Hexagonal Co4GeTi from first principles

This crystal was derived from Ru4GeSi (P-6m2; itself made from Ni2Si by substitution) by replacing Ru by Co, then replacing Si by Ti.

PBE: plane-wave DFT (our DFT code), gave the structure
MACE-MPA-0: machine-learned potential, relaxed for itself
r2SCAN: meta-GGA DFT (our DFT code), at the PBE geometry
optB86b-vdW: plane-wave DFT (VASP), at the PBE geometry

Computing times, on virtual CPUs of a shared Intel Xeon (Granite Rapids) server
Method | k-points | One run
PBE (our DFT code) | 11×11×8 | 3.3 min on 2 CPUs
optB86b-vdW (VASP) | 11×11×8 | not given
r2SCAN (our DFT code) | 11×11×8 | 3.6 min on 2 CPUs
MACE-MPA-0 | n/a | under 1 s on 1 CPU
One run is the wall time to compute the 6-atom cell from scratch, at fixed geometry with those k-points, plus any analysis of its bands, orbitals and charges, which differs between methods.

A machine-learned potential finds that this structure, once disturbed, distorts and gains at least 98 meV per atom. The density of states is a broadened average over interpolated bands, and can be 20% or more from the value at the Fermi level itself. Bulk Co4GeTi was computed with parallel spins. At its relaxed geometry under PBE, the lower of two antiparallel starts ends within 15 meV per magnetic atom, so the true order is left open.

The crystal is hexagonal (P-6m2). Its primitive cell in POSCAR format:
Co4GeTi
1.0
4.0489 0 0
-2.0244 3.5064 0
0 0 4.9842
Ti Ge Co
1 1 4
Direct
0.3333 0.6667 0.5
0.6667 0.3333 0
0.3333 0.6667 0
0.6667 0.3333 0.5
0 0 0.2495
0 0 0.7505

At 0 K, MACE-MPA-0 finds it unstable, with imaginary vibration at the zone centre (down to 129i cm⁻¹).

Formation energy (eV/atom): PBE gives −0.122, MACE-MPA-0 gives −0.173
Spin moment per atom (μB): PBE gives 0.16, r2SCAN gives 0.60, optB86b-vdW gives 0.00
Volume per atom (Å³): PBE gives 11.79, MACE-MPA-0 gives 11.92
Bulk modulus (GPa): MACE-MPA-0 gives 199
Density of states at E_F (states/eV per atom): PBE gives 1.05, r2SCAN gives 1.20, optB86b-vdW gives 1.07

It has no band gap in PBE, and the states at the Fermi level are mainly Co d.